Relaxed structures: Sc3BiN

In Sc3BiN, a fraction x of the N atoms was replaced by C. Every composition used one cell of 15 atoms with 3 of these sites, and the atoms and the lattice relaxed.

Sc3BiN (R-3m), relaxed in r2SCAN (doubtful: the k-mesh, or the interpolation on it, may be too coarse):
{"group": "R-3m", "cell": {"a": 6.344, "c": 7.778}, "sites": [["Bi", "3a", 0, 0, 0], ["N", "3b", 0, 0, 0.5], ["Sc", "9e", 0, 0.5, 0]]}

Sc3BiN (R-3m), relaxed in PBEsol (doubtful: the k-mesh, or the interpolation on it, may be too coarse):
{"group": "R-3m", "cell": {"a": 6.29, "c": 7.707}, "sites": [["Bi", "3a", 0, 0, 0], ["N", "3b", 0, 0, 0.5], ["Sc", "9e", 0, 0.5, 0]]}

Sc3BiN (started in R-3m), relaxed in r2SCAN+SOC:
{"group": "Pm-3m", "cell": {"a": 4.485}, "sites": [["Bi", "1a", 0, 0, 0], ["N", "1b", 0.5, 0.5, 0.5], ["Sc", "3c", 0, 0.5, 0.5]]}

Sc3BiN (R-3m), relaxed in HSE06 (doubtful: the k-mesh, or the interpolation on it, may be too coarse):
{"group": "R-3m", "cell": {"a": 6.327, "c": 7.764}, "sites": [["Bi", "3a", 0, 0, 0], ["N", "3b", 0, 0, 0.5], ["Sc", "9e", 0, 0.5, 0]]}

Sc3BiN (R-3m), relaxed in HSEsol (doubtful: the k-mesh, or the interpolation on it, may be too coarse):
{"group": "R-3m", "cell": {"a": 6.273, "c": 7.694}, "sites": [["Bi", "3a", 0, 0, 0], ["N", "3b", 0, 0, 0.5], ["Sc", "9e", 0, 0.5, 0]]}

Sc9Bi3CN2 (P-3m1), relaxed in PBEsol:
{"group": "P-3m1", "cell": {"a": 6.324, "c": 7.743}, "sites": [["Bi", "1a", 0, 0, 0], ["Bi", "2d", "1/3", "2/3", 0.3333], ["C", "1b", 0, 0, 0.5], ["N", "2d", "1/3", "2/3", 0.8364], ["Sc", "3e", 0, 0.5, 0], ["Sc", "6i", 0.1675, 0.335, 0.6681]]}

Sc9Bi3CN2 (P-3m1), relaxed in r2SCAN+SOC:
{"group": "P-3m1", "cell": {"a": 6.376, "c": 7.81}, "sites": [["Bi", "1a", 0, 0, 0], ["Bi", "2d", "1/3", "2/3", 0.3334], ["C", "1b", 0, 0, 0.5], ["N", "2d", "1/3", "2/3", 0.8365], ["Sc", "3e", 0, 0.5, 0], ["Sc", "6i", 0.1673, 0.3345, 0.668]]}

Sc9Bi3CN2 (P-3m1), relaxed in HSE06:
{"group": "P-3m1", "cell": {"a": 6.365, "c": 7.798}, "sites": [["Bi", "1a", 0, 0, 0], ["Bi", "2d", "1/3", "2/3", 0.3332], ["C", "1b", 0, 0, 0.5], ["N", "2d", "1/3", "2/3", 0.8365], ["Sc", "3e", 0, 0.5, 0], ["Sc", "6i", 0.1673, 0.3345, 0.6677]]}

Sc9Bi3CN2 (P-3m1), relaxed in HSEsol:
{"group": "P-3m1", "cell": {"a": 6.311, "c": 7.728}, "sites": [["Bi", "1a", 0, 0, 0], ["Bi", "2d", "1/3", "2/3", 0.3333], ["C", "1b", 0, 0, 0.5], ["N", "2d", "1/3", "2/3", 0.8365], ["Sc", "3e", 0, 0.5, 0], ["Sc", "6i", 0.1674, 0.3348, 0.6679]]}

Sc9Bi3C2N (P-3m1), relaxed in PBEsol:
{"group": "P-3m1", "cell": {"a": 6.355, "c": 7.785}, "sites": [["Bi", "1a", 0, 0, 0], ["Bi", "2d", "1/3", "2/3", 0.3331], ["C", "2d", "1/3", "2/3", 0.8303], ["N", "1b", 0, 0, 0.5], ["Sc", "3e", 0, 0.5, 0], ["Sc", "6i", 0.1659, 0.3318, 0.6651]]}

Sc9Bi3C2N (P-3m1), relaxed in r2SCAN+SOC:
{"group": "P-3m1", "cell": {"a": 6.409, "c": 7.854}, "sites": [["Bi", "1a", 0, 0, 0], ["Bi", "2d", "1/3", "2/3", 0.3332], ["C", "2d", "1/3", "2/3", 0.8303], ["N", "1b", 0, 0, 0.5], ["Sc", "3e", 0, 0.5, 0], ["Sc", "6i", 0.1662, 0.3324, 0.6652]]}

Sc9Bi3C2N (P-3m1), relaxed in HSE06:
{"group": "P-3m1", "cell": {"a": 6.401, "c": 7.838}, "sites": [["Bi", "1a", 0, 0, 0], ["Bi", "2d", "1/3", "2/3", 0.3335], ["C", "2d", "1/3", "2/3", 0.8301], ["N", "1b", 0, 0, 0.5], ["Sc", "3e", 0, 0.5, 0], ["Sc", "6i", 0.1662, 0.3325, 0.6654]]}

Sc9Bi3C2N (P-3m1), relaxed in HSEsol:
{"group": "P-3m1", "cell": {"a": 6.347, "c": 7.77}, "sites": [["Bi", "1a", 0, 0, 0], ["Bi", "2d", "1/3", "2/3", 0.3334], ["C", "2d", "1/3", "2/3", 0.8301], ["N", "1b", 0, 0, 0.5], ["Sc", "3e", 0, 0.5, 0], ["Sc", "6i", 0.166, 0.3321, 0.6652]]}

Sc3BiC (R-3m), relaxed in r2SCAN (doubtful: the k-mesh, or the interpolation on it, may be too coarse):
{"group": "R-3m", "cell": {"a": 6.445, "c": 7.902}, "sites": [["Bi", "3a", 0, 0, 0], ["C", "3b", 0, 0, 0.5], ["Sc", "9e", 0, 0.5, 0]]}

Sc3BiC (R-3m), relaxed in PBEsol (doubtful: the k-mesh, or the interpolation on it, may be too coarse):
{"group": "R-3m", "cell": {"a": 6.384, "c": 7.828}, "sites": [["Bi", "3a", 0, 0, 0], ["C", "3b", 0, 0, 0.5], ["Sc", "9e", 0, 0.5, 0]]}

Sc3BiC (R-3m), relaxed in r2SCAN+SOC:
{"group": "R-3m", "cell": {"a": 6.443, "c": 7.894}, "sites": [["Bi", "3a", 0, 0, 0], ["C", "3b", 0, 0, 0.5], ["Sc", "9e", 0, 0.5, 0]]}

Sc3BiC (R-3m), relaxed in HSE06 (doubtful: the k-mesh, or the interpolation on it, may be too coarse):
{"group": "R-3m", "cell": {"a": 6.434, "c": 7.883}, "sites": [["Bi", "3a", 0, 0, 0], ["C", "3b", 0, 0, 0.5], ["Sc", "9e", 0, 0.5, 0]]}

Sc3BiC (R-3m), relaxed in HSEsol (doubtful: the k-mesh, or the interpolation on it, may be too coarse):
{"group": "R-3m", "cell": {"a": 6.379, "c": 7.819}, "sites": [["Bi", "3a", 0, 0, 0], ["C", "3b", 0, 0, 0.5], ["Sc", "9e", 0, 0.5, 0]]}
